Relaxed structures: Mg3SnO

In Mg3SnO, every Mg atom was replaced by Zn, Sr or Ba. Each began in the structure of Mg3SnO, and the atoms and the lattice relaxed within its symmetry.

Mg3SnO (Pm-3m), relaxed in r2SCAN+SOC (our DFT code):
{"group": "Pm-3m", "cell": {"a": 4.345}, "sites": [["Mg", "3c", 0, 0.5, 0.5], ["O", "1b", 0.5, 0.5, 0.5], ["Sn", "1a", 0, 0, 0]]}

Mg3SnO (Pm-3m), relaxed in B1WC (VASP):
{"group": "Pm-3m", "cell": {"a": 4.321}, "sites": [["Mg", "3c", 0, 0.5, 0.5], ["O", "1b", 0.5, 0.5, 0.5], ["Sn", "1a", 0, 0, 0]]}

Zn3SnO (Pm-3m), unstable to distortion according to a learned potential, relaxed in r2SCAN+SOC (our DFT code):
{"group": "Pm-3m", "cell": {"a": 4.274}, "sites": [["O", "1b", 0.5, 0.5, 0.5], ["Sn", "1a", 0, 0, 0], ["Zn", "3c", 0, 0.5, 0.5]]}
